Relaxed structures: CsFeS2

In CsFeS2, one S atom in 16 (6-fold site) was replaced by N, P or Sb. All runs used one cell of 32 atoms, in which the atoms and the lattice relaxed.

N substituting for S (6-fold site) in CsFeS2 (Imm2), 1 in 16, spin-polarized, relaxed in r2SCAN:
32
Lattice="5.4132 -7.1723 -0.0031 -5.4132 -7.1723 0.0031 5.421 0 -11.9553" pbc="T T T"
S 0.014 -7.176 -10.181
S 5.427 -7.168 -10.185
Cs 5.459 -10.758 -9.976
Cs 5.407 -3.586 -9.955
Cs 2.721 -7.158 -7.972
Cs 8.134 -7.187 -7.975
S 2.736 -10.758 -7.754
S 2.718 -3.586 -7.647
Fe 1.409 -10.758 -5.937
Fe 3.991 -10.758 -5.939
S 5.349 -8.997 -5.885
S -0.065 -5.348 -5.882
Fe 1.305 -3.586 -5.895
Fe 4.079 -3.586 -5.861
S 0.036 -8.994 -5.785
S 5.449 -5.351 -5.788
N 2.778 -10.758 -4.747
S 2.671 -3.586 -4.119
Cs 2.713 -7.231 -3.951
Cs -2.7 -7.114 -3.948
Cs 0.205 -10.758 -2.229
Cs -0.25 -3.586 -2.228
S 0.005 -7.169 -1.773
S 5.418 -7.176 -1.776
S -2.698 -8.944 -0.004
S 2.709 -8.941 -0.027
Fe -4.047 -7.184 -0.001
Fe -1.355 -7.179 -0.003
Fe 1.366 -7.16 -0.004
Fe 4.058 -7.165 -0.006
S -2.704 -5.404 -0.024
S 2.715 -5.401 -0.007

N substituting for S (6-fold site) in CsFeS2 (Imm2), 1 in 16, spin-polarized, relaxed in PBE:
32
Lattice="5.2468 -7.1881 -0.0039 -5.2468 -7.1881 0.0039 5.2559 0 -12.3458" pbc="T T T"
S 0.013 -7.191 -10.576
S 5.26 -7.185 -10.58
Cs 5.285 -10.782 -10.298
Cs 5.244 -3.594 -10.269
Cs 2.635 -7.181 -8.227
Cs 7.882 -7.195 -8.231
S 2.652 -10.782 -7.967
S 2.634 -3.594 -7.832
Fe 1.397 -10.782 -6.113
Fe 3.86 -10.782 -6.139
S 5.175 -9.029 -6.081
S -0.072 -5.347 -6.077
Fe 1.26 -3.594 -6.078
S 0.059 -9.024 -5.986
S 5.306 -5.352 -5.99
Fe 3.962 -3.594 -6.048
N 2.675 -10.782 -4.91
S 2.59 -3.594 -4.298
Cs -2.618 -7.186 -4.077
Cs 2.629 -7.19 -4.081
Cs 0.174 -10.782 -2.281
Cs -0.203 -3.594 -2.26
S 0.002 -7.186 -1.79
S 5.249 -7.19 -1.794
S -2.619 -8.954 -0.021
S 2.625 -8.96 -0.033
Fe -3.927 -7.193 -0.011
Fe -1.314 -7.19 -0.014
Fe 1.32 -7.183 -0.015
Fe 3.933 -7.186 -0.018
S -2.622 -5.416 -0.029
S 2.628 -5.422 -0.025

P substituting for S (6-fold site) in CsFeS2 (Imm2), 1 in 16, spin-polarized, relaxed in r2SCAN:
32
Lattice="5.4543 -7.2102 0.0031 -5.4543 -7.2102 -0.0031 5.4468 0 -12.0442" pbc="T T T"
S 2.726 -8.978 -12.039
S 8.179 -8.978 -12.04
Fe 1.369 -7.211 -12.039
Fe 4.081 -7.21 -12.038
Fe 6.823 -7.209 -12.036
Fe 9.535 -7.21 -12.035
S 2.724 -5.442 -12.044
S 8.18 -5.443 -12.036
S -0.003 -7.214 -10.27
S 5.451 -7.207 -10.267
Cs 5.475 -10.815 -10.005
Cs 5.427 -3.605 -9.977
Cs 2.722 -7.204 -8.052
Cs 8.176 -7.217 -8.049
S 2.709 -10.815 -7.802
S 2.732 -3.605 -7.768
Fe 1.33 -10.815 -6.061
Fe 4.104 -10.815 -6.108
S 5.421 -9.045 -6.075
S -0.033 -5.375 -6.078
Fe 1.321 -3.605 -6.025
Fe 4.076 -3.605 -5.974
S -0.018 -9.049 -5.928
S 5.437 -5.371 -5.925
P 2.822 -10.815 -4.411
S 2.666 -3.605 -4.232
Cs -2.721 -7.243 -3.975
Cs 2.734 -7.178 -3.972
Cs 0.003 -10.815 -2.11
Cs 0.019 -3.605 -1.994
S 0.006 -7.211 -1.761
S 5.46 -7.209 -1.758

P substituting for S (6-fold site) in CsFeS2 (Imm2), 1 in 16, spin-polarized, relaxed in PBE:
32
Lattice="5.2938 -7.2134 0.001 -5.2938 -7.2134 -0.001 5.2913 0 -12.4388" pbc="T T T"
S 2.649 -8.979 -12.436
Fe 1.33 -7.214 -12.437
Fe 3.967 -7.213 -12.436
Fe 6.624 -7.213 -12.436
Fe 9.261 -7.214 -12.435
S 7.943 -5.447 -12.435
S 0.001 -7.216 -10.661
S 5.295 -7.211 -10.66
Cs 5.317 -10.82 -10.331
Cs 5.275 -3.607 -10.301
Cs 2.646 -7.205 -8.312
Cs 7.939 -7.222 -8.311
S 2.644 -10.82 -8.005
S 2.652 -3.607 -7.965
Fe 1.302 -10.82 -6.256
Fe 3.989 -10.82 -6.298
S 5.264 -9.058 -6.248
S -0.029 -5.368 -6.249
Fe 1.291 -3.607 -6.21
Fe 3.959 -3.607 -6.174
S -0.003 -9.058 -6.147
S 5.29 -5.369 -6.146
P 2.708 -10.82 -4.618
S 2.601 -3.607 -4.414
Cs -2.642 -7.257 -4.114
Cs 2.651 -7.17 -4.113
Cs -0.007 -10.82 -2.145
Cs 0.016 -3.607 -2.061
S 0.004 -7.214 -1.773
S 5.298 -7.213 -1.772
S 2.651 -8.98 -0.001
S -2.643 -5.447 -0.002
